Crystal record: NbW2RuN4 (Pmm2)

This crystal was modelled from NbW2MoN4 (Pmm2; itself made from WN by substitution) by replacing Mo by Ru.

How was it computed?
The geometry is from PBE (Quantum ESPRESSO, 50 Ry cutoff) under symmetry constraints. Values from the machine-learned potential PET-OMat-S follow a separate relaxation.

Computing times, on virtual CPUs of a shared server
Method | k-points | One run
PBE (Quantum ESPRESSO) | 14×7×8 | 2.1 min on 8 CPUs
r2SCAN (VASP) | 14×7×8 | not given
PET-OMat-S | n/a | under 1 s on 1 CPU
One run is the wall time to compute the 8-atom cell from scratch, at fixed geometry with those k-points, plus any analysis of its bands, orbitals and charges, which differs between methods.

A machine-learned potential finds that this structure, once disturbed, distorts and gains at least 28 meV per atom. The last PBE run on this cell left a force of 0.08 eV/Å, so it isn't at rest in the electronic state that this run found. Relaxed with PBE (VASP) in place of PBE (Quantum ESPRESSO), this cell has a mean distance to the nearest neighbour of 2.10 Å in place of 2.15 Å, so its geometry is uncertain. The density of states is a broadened average over interpolated bands, and can be 20% or more from the value at the Fermi level itself.

Where are the atoms?
The crystal is orthorhombic (Pmm2). Its primitive cell in POSCAR format:
NbW2RuN4
1.0
2.8844 0 0
0 5.829 0
0 0 4.994
N Nb Ru W
4 1 1 2
Direct
0.5 0.7638 0.1596
0.5 0.2362 0.1596
0 0.7784 0.6727
0 0.2216 0.6727
0 0.5 0.9945
0.5 0.5 0.5036
0 0 0.9984
0.5 0 0.5057

What is known of its stability?
At 0 K, PET-OMat-S finds it unstable, with imaginary vibration at the zone centre (down to 127i cm⁻¹).

What does the calculation predict?
Property | PBE | PET-OMat-S
Formation energy (eV/atom) | −0.256 | −0.346
Volume per atom (Å³) | 10.50 | 10.69
Density of states at E_F (states/eV per atom) | 0.64 | n/a

It has no band gap in PBE. In VASP, PBE gives a formation energy of −0.297 eV/atom and a density of states at E_F of 0.42 states/eV per atom. Local-orbital PBE in the program SIESTA disagrees on the density of states at E_F, giving 0.43 states/eV per atom.